Relaxed structures: CdSiAs2

The amount of Mo in CdSiAs2 was varied, by putting it in place of one Cd atom in cells of 40 and 16 atoms. In each cell the atoms and the lattice relaxed.

Mo substituting for Cd in CdSiAs2 (I-42d), 10% Mo, relaxed in r2SCAN (VASP):
{"group": "I-4", "cell": {"a": 13.114, "c": 11.063}, "sites": [["As", "8g", 0.0331, 0.8577, 0.875], ["As", "8g", 0.037, 0.3447, 0.6336], ["As", "8g", 0.0583, 0.3644, 0.1284], ["As", "8g", 0.0699, 0.8435, 0.3755], ["As", "8g", 0.2365, 0.2573, 0.8793], ["Cd", "2b", 0, 0, 0.5], ["Cd", "8g", 0.0972, 0.6971, 0.997], ["Cd", "8g", 0.0984, 0.197, 0.2527], ["Mo", "2d", 0, 0.5, 0.75], ["Si", "2a", 0, 0, 0], ["Si", "2c", 0, 0.5, 0.25], ["Si", "8g", 0.1007, 0.699, 0.4978], ["Si", "8g", 0.1013, 0.2035, 0.7531]]}

Mo substituting for Cd in CdSiAs2 (I-42d), 10% Mo, relaxed in PBEsol (VASP):
{"group": "I-4", "cell": {"a": 13.033, "c": 11.098}, "sites": [["As", "8g", 0.0344, 0.8571, 0.875], ["As", "8g", 0.0369, 0.3461, 0.6347], ["As", "8g", 0.0578, 0.3629, 0.1287], ["As", "8g", 0.0686, 0.8445, 0.375], ["As", "8g", 0.2384, 0.2564, 0.8806], ["Cd", "2b", 0, 0, 0.5], ["Cd", "8g", 0.0964, 0.6962, 0.996], ["Cd", "8g", 0.0987, 0.1968, 0.253], ["Mo", "2d", 0, 0.5, 0.75], ["Si", "2a", 0, 0, 0], ["Si", "2c", 0, 0.5, 0.25], ["Si", "8g", 0.1004, 0.6992, 0.4973], ["Si", "8g", 0.1018, 0.2036, 0.754]]}

Mo substituting for Cd in CdSiAs2 (I-42d), 10% Mo, relaxed in mBEEF (VASP):
{"group": "I-4", "cell": {"a": 13.093, "c": 11.059}, "sites": [["As", "8g", 0.0326, 0.8578, 0.875], ["As", "8g", 0.0371, 0.3441, 0.633], ["As", "8g", 0.0584, 0.3648, 0.128], ["As", "8g", 0.0699, 0.8431, 0.3757], ["As", "8g", 0.236, 0.2575, 0.8786], ["Cd", "2b", 0, 0, 0.5], ["Cd", "8g", 0.0976, 0.6971, 0.9972], ["Cd", "8g", 0.0984, 0.1971, 0.2522], ["Mo", "2d", 0, 0.5, 0.75], ["Si", "2a", 0, 0, 0], ["Si", "2c", 0, 0.5, 0.25], ["Si", "8g", 0.1008, 0.6989, 0.4984], ["Si", "8g", 0.1012, 0.2035, 0.7524]]}

Mo substituting for Cd in CdSiAs2 (I-42d), 25% Mo, relaxed in r2SCAN (VASP):
16
Lattice="-2.9114 2.8938 -5.5766 2.9114 -2.8938 -5.5766 -5.8367 -5.8015 0" pbc="T T T"
Cd -0.003 -2.897 -8.346
Si -2.915 -0.003 -8.321
As -4.487 -4.485 -7.085
As -1.467 -1.248 -6.926
Si -5.836 -5.78 -5.585
Cd -8.695 -2.87 -5.566
Cd -2.971 -2.939 -5.566
Si -5.831 -0.029 -5.585
As -7.067 -4.368 -4.172
As -4.6 -1.441 -4.172
As -1.327 -4.443 -4.118
As 1.32 -1.352 -4.118
Mo -2.922 -5.798 -2.834
Si -5.833 -2.904 -2.82
As -4.268 -4.217 -1.509
As -1.451 -1.653 -1.349

Mo substituting for Cd in CdSiAs2 (I-42d), 25% Mo, relaxed in PBEsol (VASP):
16
Lattice="-2.9073 2.8751 -5.5791 2.9073 -2.8751 -5.5791 -5.8305 -5.7663 0" pbc="T T T"
Cd -0.004 -2.879 -8.338
Si -2.911 -0.004 -8.328
As -4.491 -4.426 -7.102
As -1.471 -1.259 -6.923
Si -5.828 -5.735 -5.596
Cd -8.669 -2.856 -5.559
Cd -2.984 -2.918 -5.559
Si -5.825 -0.039 -5.596
As -7.071 -4.35 -4.163
As -4.582 -1.425 -4.163
As -1.348 -4.42 -4.124
As 1.34 -1.338 -4.124
Mo -2.919 -5.762 -2.854
Si -5.827 -2.887 -2.812
As -4.254 -4.224 -1.523
As -1.444 -1.624 -1.344

Mo substituting for Cd in CdSiAs2 (I-42d), 25% Mo, relaxed in LDA (GPAW):
16
Lattice="-2.8758 2.8459 -5.5364 2.8758 -2.8459 -5.5364 -5.7652 -5.7054 0" pbc="T T T"
Cd -0.003 -2.849 -8.277
Si -2.879 -0.003 -8.267
As -4.438 -4.373 -7.04
As -1.456 -1.261 -6.873
Si -5.766 -5.681 -5.551
Si -5.758 -0.032 -5.551
Cd -2.951 -2.886 -5.519
Cd -8.573 -2.826 -5.519
As -1.343 -4.367 -4.097
As -7.006 -4.302 -4.132
As -4.517 -1.41 -4.132
As 1.336 -1.332 -4.097
Mo -2.886 -5.702 -2.828
Si -5.762 -2.856 -2.787
As -4.209 -4.185 -1.503
As -1.426 -1.591 -1.337

Mo substituting for Cd in CdSiAs2 (I-42d), 25% Mo, relaxed in mBEEF (VASP):
16
Lattice="-2.9035 2.8914 -5.5665 2.9035 -2.8914 -5.5665 -5.817 -5.7929 0" pbc="T T T"
Cd -0.002 -2.894 -8.332
Si -2.906 -0.003 -8.31
As -4.467 -4.496 -7.067
As -1.464 -1.243 -6.916
Si -5.815 -5.776 -5.573
Cd -8.664 -2.858 -5.561
Cd -2.965 -2.94 -5.561
Si -5.813 -0.022 -5.573
As -7.041 -4.359 -4.168
As -4.588 -1.439 -4.168
As -1.315 -4.431 -4.111
As 1.31 -1.357 -4.111
Mo -2.911 -5.79 -2.817
Si -5.814 -2.899 -2.815
As -4.259 -4.193 -1.5
As -1.444 -1.653 -1.349
